Relaxed structures: K2SrZn2Se3S

The S and Se atoms of K2SrZn2Se3S were arranged in different patterns on the sites that they share. All patterns used one cell of 18 atoms with 8 of these sites, and the atoms and the lattice relaxed.

K2SrZn2Se3S (P1), relaxed in HSE06 (VASP):
18
Lattice="-0.0004 -8.3266 -0.0002 8.1171 2.082 -0.177 -3.456 0 7.7028" pbc="T T T"
Sr 0.055 -4.163 0.067
Zn 5.233 -4.164 0.111
Sr 0.056 0 0.067
Zn 5.233 -0.001 0.111
S 2.995 -4.162 1.038
S 2.995 0.001 1.038
Se 6.965 -4.163 1.78
Se 6.965 0 1.78
K 4.562 -6.245 3.199
K 4.562 -2.082 3.199
K -0.078 -4.164 4.367
K -0.078 0 4.367
Se -2.339 -6.245 5.815
Se -2.339 -2.082 5.815
Se 1.779 -6.245 6.325
Se 1.779 -2.082 6.325
Zn -0.531 -6.243 7.402
Zn -0.53 -2.08 7.402

K2SrZn2Se3S (started in P1), relaxed in PBEsol (VASP) (doubtful: it relaxed to a cell whose proportions differ from the given one's by over 8%):
{"group": "Cm", "cell": {"a": 15.938, "b": 4.106, "c": 8.239, "beta": 114.31}, "sites": [["K", "2a", 0.1188, 0, 0.5708], ["K", "2a", 0.3714, 0.5, 0.4342], ["S", "2a", 0.2144, 0, 0.1478], ["Se", "2a", 0.0176, 0.5, 0.7521], ["Se", "2a", 0.2885, 0.5, 0.8297], ["Se", "2a", 0.4814, 0, 0.2578], ["Sr", "2a", 0.0055, 0, 0.0098], ["Zn", "2a", 0.1736, 0.5, 0.9699], ["Zn", "2a", 0.3287, 0, 0.0279]]}

K2SrZn2Se3S (P1), relaxed in r2SCAN (VASP):
18
Lattice="0.0006 -8.3036 0.0008 8.066 2.0753 -0.1588 -3.418 -0.0005 7.6549" pbc="T T T"
Sr 0.057 -4.151 0.07
Zn 5.206 -4.155 0.127
Sr 0.056 0.001 0.07
Zn 5.206 -0.003 0.126
S 2.977 -4.152 1.041
S 2.977 0 1.041
Se 6.913 -4.152 1.803
Se 6.912 0 1.803
K 4.521 -6.227 3.196
K 4.52 -2.075 3.196
K -0.054 -4.152 4.341
K -0.054 0 4.341
Se -2.303 -6.227 5.766
Se -2.303 -2.075 5.766
Se 1.79 -6.23 6.289
Se 1.79 -2.078 6.288
Zn -0.511 -6.229 7.355
Zn -0.511 -2.077 7.355

K2SrZn2Se3S (P-1), relaxed in PBEsol (VASP) (doubtful: it relaxed to a cell whose proportions differ from the given one's by over 8%):
{"group": "P-1", "cell": {"a": 7.876, "b": 8.211, "c": 8.242, "alpha": 75.57, "beta": 69.7, "gamma": 90.0}, "sites": [["K", "2i", 0.0498, 0.0626, 0.7568], ["K", "2i", 0.0502, 0.5589, 0.7567], ["S", "2i", 0.2627, 0.2649, 0.9408], ["Se", "2i", 0.2445, 0.7631, 0.9472], ["Se", "2i", 0.3234, 0.8948, 0.421], ["Se", "2i", 0.3237, 0.3944, 0.4227], ["Sr", "1d", 0.5, 0, 0], ["Sr", "1e", 0.5, 0.5, 0], ["Zn", "2i", 0.4716, 0.3353, 0.6594], ["Zn", "2i", 0.4751, 0.8365, 0.6533]]}

K2SrZn2Se3S (P-1), relaxed in r2SCAN (VASP):
{"group": "P-1", "cell": {"a": 7.982, "b": 8.291, "c": 8.334, "alpha": 104.42, "beta": 110.85, "gamma": 90.0}, "sites": [["K", "2i", 0.4505, 0.9407, 0.7577], ["K", "2i", 0.451, 0.4383, 0.7579], ["S", "2i", 0.2353, 0.2351, 0.9409], ["Se", "2i", 0.1743, 0.1062, 0.4245], ["Se", "2i", 0.1745, 0.6056, 0.4223], ["Se", "2i", 0.2528, 0.7368, 0.9467], ["Sr", "1a", 0, 0, 0], ["Sr", "1c", 0, 0.5, 0], ["Zn", "2i", 0.0254, 0.6634, 0.6526], ["Zn", "2i", 0.0292, 0.1644, 0.6594]]}

K2SrZn2Se3S (P1), P1 order with 44% unlike pairs, relaxed in PBEsol (VASP) (doubtful: it relaxed to a cell whose proportions differ from the given one's by over 8%):
18
Lattice="0.0002 -8.2127 -0.0008 7.9667 2.0529 0.1173 -3.12 0.0009 7.3712" pbc="T T T"
Sr 0.079 -4.08 0.066
Sr 0.108 -0.024 0.092
Zn 5.222 -4.11 0.327
Zn 5.172 0.003 0.346
S 2.946 -0.004 1.254
Se 2.914 -4.104 1.384
Se 6.875 -4.105 2.049
Se 6.83 -0.001 2.071
K 4.626 -6.195 3.471
K 4.638 -2.021 3.46
K 0.242 -4.078 4.227
K 0.222 -0.029 4.226
Se -1.905 -6.161 5.591
S -1.875 -2.047 5.703
Se 2.097 -6.165 6.215
Se 2.085 -2.048 6.212
Zn -0.218 -6.195 7.291
Zn -0.234 -2.016 7.267

K2SrZn2Se3S (P1), P1 order with 44% unlike pairs, relaxed in r2SCAN (VASP):
18
Lattice="0.0001 -8.2943 -0.0012 8.0625 2.0734 0.0526 -3.2189 0.0012 7.4737" pbc="T T T"
Sr 0.082 -4.12 0.068
Sr 0.108 -0.024 0.095
Zn 5.28 -4.153 0.297
Zn 5.233 -0.005 0.32
S 2.997 -0.004 1.219
Se 2.964 -4.141 1.35
Se 6.961 -4.146 1.995
Se 6.916 -0.001 2.022
K 4.662 -6.259 3.464
K 4.678 -2.037 3.453
K 0.193 -4.124 4.277
K 0.168 -0.022 4.278
Se -1.991 -6.221 5.685
S -1.967 -2.066 5.789
Se 2.049 -6.228 6.285
Se 2.035 -2.069 6.279
Zn -0.295 -2.03 7.322
Zn -0.273 -6.255 7.359

K2SrZn2Se3S (P1), P1 order with 41% unlike pairs, relaxed in HSE06 (VASP):
18
Lattice="-0.0017 -8.3231 0.0008 8.1171 2.0825 0.0189 -3.2718 -0.0014 7.5354" pbc="T T T"
Sr 0.05 -4.137 0.119
Sr 0.081 -0.026 0.142
Zn 5.291 -4.166 0.289
Zn 5.29 0.008 0.331
S 3.027 -0.004 1.234
Se 2.967 -4.155 1.365
S 6.964 0.003 1.883
Se 6.996 -4.162 1.993
K 4.736 -6.278 3.411
K 4.76 -2.041 3.402
K 0.186 -4.142 4.28
K 0.157 -0.023 4.286
Se -2.068 -6.249 5.775
Se -2.039 -2.079 5.751
Se 2.009 -6.246 6.356
Se 2.012 -2.078 6.351
Zn -0.319 -6.284 7.417
Zn -0.299 -2.04 7.418

K2SrZn2Se3S (P1), P1 order with 41% unlike pairs, relaxed in PBEsol (VASP) (doubtful: it relaxed to a cell whose proportions differ from the given one's by over 8%):
18
Lattice="-0.0003 -8.2107 0.0017 7.9622 2.0531 0.1207 -3.1143 -0.0017 7.3675" pbc="T T T"
Sr 0.051 -4.081 0.121
Sr 0.082 -0.025 0.144
Zn 5.202 -4.11 0.338
Zn 5.193 0.006 0.387
S 2.947 -0.005 1.285
Se 2.896 -4.099 1.414
S 6.812 0.001 1.974
Se 6.846 -4.105 2.082
K 4.655 -6.202 3.435
K 4.671 -2.006 3.427
K 0.279 -4.088 4.188
K 0.26 -0.022 4.185
Se -1.918 -6.164 5.619
Se -1.893 -2.051 5.598
Se 2.088 -6.167 6.242
Se 2.09 -2.049 6.235
Zn -0.226 -6.2 7.3
Zn -0.206 -2.014 7.298

K2SrZn2Se3S (P1), P1 order with 41% unlike pairs, relaxed in r2SCAN (VASP):
18
Lattice="-0.0003 -8.293 0.0007 8.059 2.0736 0.0603 -3.2099 -0.0008 7.4675" pbc="T T T"
Sr 0.052 -4.123 0.118
Sr 0.081 -0.025 0.141
Zn 5.257 -4.153 0.321
Zn 5.255 0.006 0.354
S 2.999 -0.005 1.254
Se 2.941 -4.138 1.388
S 6.897 0.001 1.923
Se 6.935 -4.148 2.032
K 4.696 -6.262 3.427
K 4.716 -2.028 3.419
K 0.235 -4.126 4.231
K 0.213 -0.023 4.234
Se -1.998 -6.225 5.71
Se -1.973 -2.07 5.685
Se 2.038 -6.223 6.313
Se 2.042 -2.073 6.306
Zn -0.283 -6.261 7.37
Zn -0.262 -2.03 7.362
